PtCo2Al6 (Pmmm)

PtCo2Al6 was derived from PtCu2Al6 (Pmmm; itself made from Al2Cu by substitution) by replacing Cu by Co.

The geometry is from PBEsol (VASP, 500 eV cutoff) under symmetry constraints. Values from the machine-learned potential MACE-MPA-0 follow a separate relaxation.

Computing times, on virtual CPUs of a shared server
Method | k-points | One run
PBEsol (VASP) | 11×8×3 | 3.6 min on 1 CPU
MACE-MPA-0 | n/a | under 1 s on 1 CPU
One run is the wall time to compute the 9-atom cell from scratch, at fixed geometry with those k-points, plus any analysis of its bands, orbitals and charges, which differs between methods.

The density of states is a broadened average over interpolated bands, and can be 20% or more from the value at the Fermi level itself. The properties listed below are for a state with no moment on Co.

Orthorhombic, Pmmm (No. 47), with a = 2.688 Å, b = 4.185 Å, c = 12.507 Å
Al 2t (1/2, 1/2, 0.1629), 1b (1/2, 0, 0), 2s (1/2, 0, 0.3192), 1h (1/2, 1/2, 1/2)
Co 2q (0, 0, 0.1614)
Pt 1c (0, 0, 1/2)

Method | Formation energy (eV/atom) | Volume per atom (Å³) | Bulk modulus (GPa) | Density of states at E_F (states/eV per atom)
PBEsol | −0.465 | 15.63 | n/a | 0.46
MACE-MPA-0 | −0.479 | 15.85 | 139 | n/a

It has no band gap in PBEsol, and the states at the Fermi level are mainly Co d.

At 0 K, MACE-MPA-0 finds it unstable, with imaginary vibration in a supercell of 72 atoms (down to 73i cm⁻¹).